Relaxed structures: WO2F2

Sheets with different numbers of (001) layers were taken from layered WO2F2, stacked as in the bulk. Indices refer to the conventional cell of the ordered crystal (Cmcm). Each sheet stands free in vacuum, and its atoms and in-plane lattice relaxed.

WO2F2 (Cmcm), relaxed in rev-vdW-DF2 (VASP):
{"group": "Cmcm", "cell": {"a": 5.472, "b": 5.496, "c": 8.618}, "sites": [["F", "8f", 0, 0.2471, 0.0355], ["O", "8g", 0.249, 0.4807, 0.75], ["W", "4c", 0, 0.3102, 0.25]]}

A sheet of WO2F2 (Cmcm), 1 layer, relaxed in rev-vdW-DF2 (VASP):
5
Lattice="3.8712 0.0051 0 -0.0118 3.8712 0 0 0 16.6967" pbc="T T F"
F 0.944 2.92 6.505
O 1.051 0.895 8.348
W 1.19 2.674 8.348
O 2.969 2.822 8.348
F 0.944 2.92 10.192

A sheet of WO2F2 (Cmcm), 2 layers, relaxed in rev-vdW-DF2 (VASP):
10
Lattice="3.8734 0.0027 0 -0.0142 3.8734 0 0 0 21.0055" pbc="T T F"
F 0.949 2.915 6.46
O 1.052 0.891 8.304
W 1.195 2.67 8.303
O 2.972 2.82 8.304
F 0.95 2.914 10.153
F 2.909 0.962 10.853
O 0.887 1.056 12.702
W 2.664 1.206 12.702
O 2.807 2.985 12.702
F 2.911 0.961 14.545

A sheet of WO2F2 (Cmcm), 3 layers, relaxed in rev-vdW-DF2 (VASP):
15
Lattice="3.8742 0.002 0 -0.0149 3.8742 0 0 0 25.3143" pbc="T T F"
F 0.946 2.918 6.429
O 1.05 0.894 8.272
W 1.192 2.672 8.271
O 2.97 2.823 8.272
F 0.947 2.916 10.121
F 2.909 0.963 10.808
O 0.888 1.053 12.657
W 2.665 1.206 12.657
O 2.81 2.983 12.657
F 2.909 0.963 14.506
F 0.947 2.916 15.193
O 1.05 0.894 17.042
W 1.192 2.672 17.043
O 2.97 2.823 17.042
F 0.946 2.918 18.885
